Crystal record: Hf2IrNi (P4/mmm)

This crystal was modelled from Hf2RuNi (P4/mmm; itself made from CoFe by substitution) by replacing Ru by Ir.

The geometry is from PBEsol (VASP, 500 eV cutoff) under symmetry constraints. Values from the machine-learned potential MACE-MPA-0 follow a separate relaxation.

Computing times, on virtual CPUs of a shared server
Method | k-points | One run
PBEsol (VASP) | 13×13×6 | 2.2 min on 1 CPU
rSCAN (VASP) | 13×13×6 | 8 min on 2 CPUs
MACE-MPA-0 | n/a | under 1 s on 1 CPU
One run is the wall time to compute the 4-atom cell from scratch, at fixed geometry with those k-points, plus any analysis of its bands, orbitals and charges, which differs between methods.

A machine-learned potential finds that this structure, once disturbed, distorts and gains at least 19 meV per atom. The density of states is a broadened average over interpolated bands, and can be 20% or more from the value at the Fermi level itself. The properties listed below are for a state with no moment on Ni. The Fermi velocity is from interpolated bands, which at times puts it 10 to 20% too low.

The crystal is tetragonal (P4/mmm). Its primitive cell in POSCAR format:
Hf2IrNi
1.0
-3.1074 0 0
0 -3.1074 0
0 0 6.6965
Ni Ir Hf
1 1 2
Direct
0.5 0.5 0
0.5 0.5 0.5
0 0 0.7608
0 0 0.2392

At 0 K, MACE-MPA-0 finds it unstable, with imaginary vibration in a supercell of 16 atoms (down to 90i cm⁻¹).

Property | PBEsol | MACE-MPA-0
Formation energy (eV/atom) | −0.671 | −0.685
Volume per atom (Å³) | 16.16 | 16.95
Bulk modulus (GPa) | n/a | 160
Density of states at E_F (states/eV per atom) | 0.81 | n/a
Mean Fermi velocity (10⁵ m/s) | 3.6 | n/a

It has no band gap in PBEsol, and the states at the Fermi level are mainly Hf d, Ni d and Ir d.